Relaxed structures: TaAu5

Films of TaAu5 with (110) faces were cut to different thicknesses. Each has the bulk's composition, and bare surfaces. Indices refer to the conventional cell of the ordered crystal (C2/m). On the cubic axes of the simpler crystal in which Ta and Au aren't told apart, (110) is of the type {331}. The in-plane lattice was held at the bulk's, and all atoms relaxed.

The (110) surface of TaAu5 (C2/m), 5.6 Å film, relaxed in r2SCAN:
12
Lattice="6.2077 -0.0129 0 -1.5825 6.1184 0 0 0 17.6587" pbc="T T F"
Au 3.153 4.444 6.58
Au 3.607 0.835 6.855
Au 0.349 4.917 6.924
Ta -0.08 0.388 7.708
Au 1.679 2.463 7.864
Au 4.98 2.911 7.862
Au -0.359 5.184 9.796
Au 2.942 5.631 9.795
Ta 0.075 1.601 9.951
Au 4.272 3.178 10.735
Au 2.596 1.141 10.804
Au 1.468 3.651 11.079

The (110) surface of TaAu5 (C2/m), 5.6 Å film, relaxed in PBEsol:
12
Lattice="6.0212 0 0 -1.5222 6.1369 0 0 0 17.6587" pbc="T T F"
Au 3.099 4.585 6.642
Au 0.095 4.763 6.681
Au 3.176 0.696 7.334
Ta -0.017 0.536 7.638
Au 1.536 2.762 8.042
Au 4.665 2.853 8.012
Au -0.166 5.28 9.646
Au 2.963 5.37 9.616
Ta 0.017 1.46 10.021
Au 2.845 1.3 10.325
Au 4.404 3.37 10.978
Au 1.4 3.548 11.016

The (110) surface of TaAu5 (C2/m), 8.3 Å film, relaxed in r2SCAN:
18
Lattice="6.2077 -0.0129 0 -1.5825 6.1184 0 0 0 20.4377" pbc="T T F"
Au -0.179 4.415 6.595
Au 3.171 4.627 6.656
Au 2.858 0.585 6.933
Ta 0.215 0.437 7.711
Au 4.668 2.425 7.961
Au 1.545 2.796 8.146
Au 3.042 5.268 9.393
Au 0.05 5.228 9.545
Ta -0.003 1.326 10.219
Au 3.101 1.319 10.219
Au 4.569 3.529 10.893
Au 1.577 3.489 11.045
Au 3.074 5.961 12.291
Au 1.534 0.214 12.477
Ta -0.221 2.215 12.727
Au 3.344 2.054 13.504
Au 1.448 4.13 13.782
Au 4.799 4.342 13.843

The (110) surface of TaAu5 (C2/m), 8.3 Å film, relaxed in PBEsol:
18
Lattice="6.0212 0 0 -1.5222 6.1369 0 0 0 20.4377" pbc="T T F"
Au -0.026 4.612 6.598
Au 3.12 4.626 6.641
Au 2.993 0.673 7.198
Ta 0.129 0.532 7.68
Au 4.614 2.706 8.092
Au 1.529 2.836 8.192
Au 2.976 5.269 9.381
Au 0.027 5.234 9.456
Ta 0 1.331 10.219
Au 3.011 1.331 10.219
Au 4.472 3.564 10.982
Au 1.523 3.529 11.056
Au 2.97 5.962 12.246
Au -0.115 6.092 12.346
Ta -0.129 2.129 12.758
Au 3.028 1.988 13.24
Au 1.379 4.172 13.796
Au 4.525 4.186 13.84
